Relaxed structures: CdZn3S2Se2

One point defect at a time was put into CdZn3S2Se2: Zn vacancy (next to 4 Se); Cd interstitial. The perfect cell has 32 atoms. Its lattice was held, and the atoms relaxed.

CdZn3S2Se2 (P-4m2), relaxed in r2SCAN:
{"group": "P-4m2", "cell": {"a": 3.982, "c": 11.363}, "sites": [["Cd", "1b", 0.5, 0.5, 0], ["S", "2g", 0, 0.5, 0.8623], ["Se", "2g", 0, 0.5, 0.3747], ["Zn", "1c", 0.5, 0.5, 0.5], ["Zn", "2e", 0, 0, 0.2493]]}

CdZn3S2Se2 (P-4m2), relaxed in PBEsol:
{"group": "P-4m2", "cell": {"a": 3.957, "c": 11.278}, "sites": [["Cd", "1b", 0.5, 0.5, 0], ["S", "2g", 0, 0.5, 0.8629], ["Se", "2g", 0, 0.5, 0.3744], ["Zn", "1c", 0.5, 0.5, 0.5], ["Zn", "2e", 0, 0, 0.2486]]}

A neutral Zn vacancy (next to 4 Se) in CdZn3S2Se2 (P-4m2), 32-atom cell, relaxed in r2SCAN:
{"group": "I-4m2", "cell": {"a": 7.965, "c": 22.727}, "sites": [["Cd", "2a", 0, 0, 0], ["Cd", "2b", 0, 0, 0.5], ["Cd", "4f", 0, 0.5, 0.5008], ["S", "8i", 0, 0.2489, 0.5697], ["S", "8i", 0, 0.2508, 0.0691], ["Se", "8i", 0, 0.2491, 0.8126], ["Se", "8i", 0, 0.2589, 0.3088], ["Zn", "2d", 0, 0.5, 0.75], ["Zn", "4e", 0, 0, 0.2516], ["Zn", "16j", 0.2433, 0.2506, 0.3735]]}

A neutral Zn vacancy (next to 4 Se) in CdZn3S2Se2 (P-4m2), 32-atom cell, relaxed in PBEsol:
{"group": "I-4m2", "cell": {"a": 7.914, "c": 22.557}, "sites": [["Cd", "2a", 0, 0, 0], ["Cd", "2b", 0, 0, 0.5], ["Cd", "4f", 0, 0.5, 0.5014], ["S", "8i", 0, 0.2481, 0.57], ["S", "8i", 0, 0.2513, 0.0688], ["Se", "8i", 0, 0.2483, 0.8125], ["Se", "8i", 0, 0.2648, 0.3073], ["Zn", "2d", 0, 0.5, 0.75], ["Zn", "4e", 0, 0, 0.2528], ["Zn", "16j", 0.2418, 0.251, 0.3734]]}

A neutral Cd interstitial in CdZn3S2Se2 (P-4m2), 32-atom cell, relaxed in r2SCAN:
{"group": "I-4m2", "cell": {"a": 7.965, "c": 22.727}, "sites": [["Cd", "2c", 0, 0.5, 0.25], ["Cd", "8h", 0.2465, 0.2535, 0.75], ["S", "8i", 0, 0.2295, 0.1732], ["S", "8i", 0, 0.252, 0.6811], ["Se", "8i", 0, 0.2456, 0.4358], ["Se", "8i", 0, 0.26, 0.9421], ["Zn", "4e", 0, 0, 0.1121], ["Zn", "4e", 0, 0, 0.3727], ["Zn", "4f", 0, 0.5, 0.1234], ["Zn", "4f", 0, 0.5, 0.6246], ["Zn", "8g", 0.2441, 0.2441, 0.5]]}

A neutral Cd interstitial in CdZn3S2Se2 (P-4m2), 32-atom cell, relaxed in PBEsol:
{"group": "I-4m2", "cell": {"a": 7.914, "c": 22.557}, "sites": [["Cd", "2c", 0, 0.5, 0.25], ["Cd", "8h", 0.2463, 0.2537, 0.75], ["S", "8i", 0, 0.2292, 0.1739], ["S", "8i", 0, 0.252, 0.6813], ["Se", "8i", 0, 0.2459, 0.4355], ["Se", "8i", 0, 0.2604, 0.9421], ["Zn", "4e", 0, 0, 0.1121], ["Zn", "4e", 0, 0, 0.3723], ["Zn", "4f", 0, 0.5, 0.1243], ["Zn", "4f", 0, 0.5, 0.6252], ["Zn", "8g", 0.2437, 0.2437, 0.5]]}
